Relaxed structures: CdSe

Films of CdSe with (110) faces were cut to different thicknesses. Each has the bulk's composition, and bare surfaces. The in-plane lattice was held at the bulk's, and all atoms relaxed.

The (110) surface of CdSe (Fm-3m), 4.0 Å film, relaxed in PBEsol (our DFT code):
4
Lattice="3.9792 0 0 0 5.6274 0 0 0 14.9896" pbc="T T F"
Se 1.99 0 6.312
Cd 1.99 2.814 7.027
Cd 0 0 7.963
Se 0 2.814 8.678

The (110) surface of CdSe (Fm-3m), 4.0 Å film, relaxed in LDA (GPAW):
4
Lattice="3.9314 0 0 0 5.5599 0 0 0 14.9896" pbc="T T F"
Se 1.966 0 6.343
Cd 1.966 2.78 7.006
Cd 0 0 7.983
Se 0 2.78 8.647

The (110) surface of CdSe (Fm-3m), 4.0 Å film, relaxed in r2SCAN (our DFT code):
4
Lattice="4.0203 0 0 0 5.6855 0 0 0 14.9896" pbc="T T F"
Se 2.01 0 6.307
Cd 2.01 2.843 7.035
Cd 0 0 7.955
Se 0 2.843 8.683

The (110) surface of CdSe (Fm-3m), 6.0 Å film, relaxed in PBEsol (our DFT code):
6
Lattice="3.9792 0 0 0 5.6274 0 0 0 16.9792" pbc="T T F"
Se 1.99 0 6.516
Cd 1.99 2.814 6.629
Cd 0 0 8.49
Se 0 2.814 8.49
Cd 1.99 2.814 10.351
Se 1.99 0 10.463

The (110) surface of CdSe (Fm-3m), 6.0 Å film, relaxed in LDA (GPAW):
6
Lattice="3.9314 0 0 0 5.5599 0 0 0 16.9792" pbc="T T F"
Se 1.966 0 6.546
Cd 1.966 2.78 6.647
Cd 0 0 8.49
Se 0 2.78 8.49
Cd 1.966 2.78 10.332
Se 1.966 0 10.434

The (110) surface of CdSe (Fm-3m), 6.0 Å film, relaxed in r2SCAN (our DFT code):
6
Lattice="4.0203 0 0 0 5.6855 0 0 0 16.9792" pbc="T T F"
Se 2.01 0 6.493
Cd 2.01 2.843 6.623
Cd 0 0 8.49
Se 0 2.843 8.49
Cd 2.01 2.843 10.356
Se 2.01 0 10.486

The (110) surface of CdSe (Fm-3m), 8.0 Å film, relaxed in PBEsol (our DFT code):
8
Lattice="3.9792 0 0 0 5.6274 0 0 0 18.9688" pbc="T T F"
Se 1.99 0 6.377
Cd 1.99 2.814 6.835
Cd 0 0 8.143
Se 0 2.814 8.578
Se 1.99 0 10.391
Cd 1.99 2.814 10.826
Cd 0 0 12.134
Se 0 2.814 12.592

The (110) surface of CdSe (Fm-3m), 8.0 Å film, relaxed in LDA (GPAW):
8
Lattice="3.9314 0 0 0 5.5599 0 0 0 18.9688" pbc="T T F"
Se 1.966 0 6.442
Cd 1.966 2.78 6.844
Cd 0 0 8.203
Se 0 2.78 8.587
Se 1.966 0 10.382
Cd 1.966 2.78 10.766
Cd 0 0 12.125
Se 0 2.78 12.527

The (110) surface of CdSe (Fm-3m), 8.0 Å film, relaxed in r2SCAN (our DFT code):
8
Lattice="4.0203 0 0 0 5.6855 0 0 0 18.9688" pbc="T T F"
Se 2.01 0 6.33
Cd 2.01 2.843 6.818
Cd 0 0 8.093
Se 0 2.843 8.545
Se 2.01 0 10.424
Cd 2.01 2.843 10.875
Cd 0 0 12.151
Se 0 2.843 12.639

The (110) surface of CdSe (Fm-3m), 9.9 Å film, relaxed in PBEsol (our DFT code):
10
Lattice="3.9792 0 0 0 5.6274 0 0 0 20.9584" pbc="T T F"
Se 1.99 0 6.49
Cd 1.99 2.814 6.694
Cd 0 0 8.355
Se 0 2.814 8.495
Se 1.99 0 10.479
Cd 1.99 2.814 10.479
Se 0 2.814 12.464
Cd 0 0 12.604
Cd 1.99 2.814 14.264
Se 1.99 0 14.468

The (110) surface of CdSe (Fm-3m), 9.9 Å film, relaxed in LDA (GPAW):
10
Lattice="3.9314 0 0 0 5.5599 0 0 0 20.9584" pbc="T T F"
Se 1.966 0 6.549
Cd 1.966 2.78 6.731
Cd 0 0 8.394
Se 0 2.78 8.521
Se 1.966 0 10.479
Cd 1.966 2.78 10.479
Se 0 2.78 12.437
Cd 0 0 12.564
Cd 1.966 2.78 14.228
Se 1.966 0 14.409

The (110) surface of CdSe (Fm-3m), 9.9 Å film, relaxed in r2SCAN (our DFT code):
10
Lattice="4.0203 0 0 0 5.6855 0 0 0 20.9584" pbc="T T F"
Se 2.01 0 6.442
Cd 2.01 2.843 6.673
Cd 0 0 8.322
Se 0 2.843 8.469
Se 2.01 0 10.479
Cd 2.01 2.843 10.479
Se 0 2.843 12.489
Cd 0 0 12.636
Cd 2.01 2.843 14.286
Se 2.01 0 14.516
